VPtS3Te (P3m1)

This crystal was derived from SnPtS3Te (P3m1; itself made from SnS2 by substitution) by replacing Sn by V.

How was it computed?
Structure relaxed by r2SCAN+rVV10 in our DFT code. Also run on that structure: the hybrid HSE06 (our DFT code). Relaxed separately: rVV10 (our DFT code).

Computing times, on virtual CPUs of a shared AMD EPYC server
Method | k-points | One run
r2SCAN+rVV10 (our DFT code) | 13×13×3 | 1.9 min on 1 CPU
rVV10 (our DFT code) | 13×13×3 | 65 s on 1 CPU
r2SCAN-L (VASP) | 13×13×3 | not given
r2SCAN+rVV10 (VASP, second run) | 13×13×3 | not given
HSE06 (our DFT code) | 12×12×3 | 78 s on 8 CPUs
HISS (our DFT code) | 7×7×2 | 82 s on 2 CPUs
PBEsol+DMFT (w2dynamics) | 14×14×4 | not given
One run is the wall time to compute the 6-atom cell from scratch, at fixed geometry with those k-points, plus any analysis of its bands, orbitals and charges, which differs between methods. DMFT's k-points and times are for primitive cells, which can have fewer atoms, and one run covers its bands and all the iterations of its loop.

r2SCAN+rVV10 tends to overstate a metal's moments. The formation energy's elemental references include the S8 molecule. HSE06 tends to make a metal's bands too wide and its moments too large, so a GGA is often nearer to measurement. The density of states is a broadened average over interpolated bands, and can be 20% or more from the value at the Fermi level itself. Bulk VPtS3Te was computed with parallel spins. At its relaxed geometry under rVV10, the lower of two antiparallel starts ends within 15 meV per magnetic atom, so the true order is left open. That test may not hold for r2SCAN+rVV10, which finds much larger moments.

Where are the atoms?
The crystal is trigonal (P3m1). Its primitive cell in extended XYZ format, in Å:
6
Lattice="3.5105 0 0 -1.7552 3.0402 0 0 0 11.8026" pbc="T T T"
S 1.755 1.013 8.931
S 0 2.027 2.593
S 0 0 0.088
V 0 2.027 7.75
Te 0 0 5.851
Pt 1.755 1.013 1.343

What does the calculation predict?
Property | r2SCAN+rVV10 | HSE06 | rVV10
Formation energy (eV/atom) | −0.654 | n/a | −0.538
Spin moment per atom (μB) | 0.22 | 0.23 | 0.19
Volume per atom (Å³) | 20.99 | n/a | 21.44
Bulk modulus (GPa) | n/a | n/a | 42
Density of states at E_F (states/eV per atom) | 0.34 | 0.15 | 0.42

It has no band gap in r2SCAN+rVV10, and the states at the Fermi level are mainly V d and Te p. It has none in HSE06 either. Dynamical mean-field theory (PBEsol+DMFT in w2dynamics; U = 4.9 eV and J = 0.64 eV on V d; a static U of 3 eV on S p and 2 eV on Te p) describes the paramagnet at 600 K. Such results depend on U and J, and some true Mott insulators stay metals. The paramagnet is a metal whose quasiparticles are damped, so its mass enhancement is rough. It has a mass enhancement of 2.1 and unscreened d moments of up to 1.1 μB.

What is known of its stability?
At 0 K, r2SCAN+rVV10 finds no imaginary vibration at the zone centre.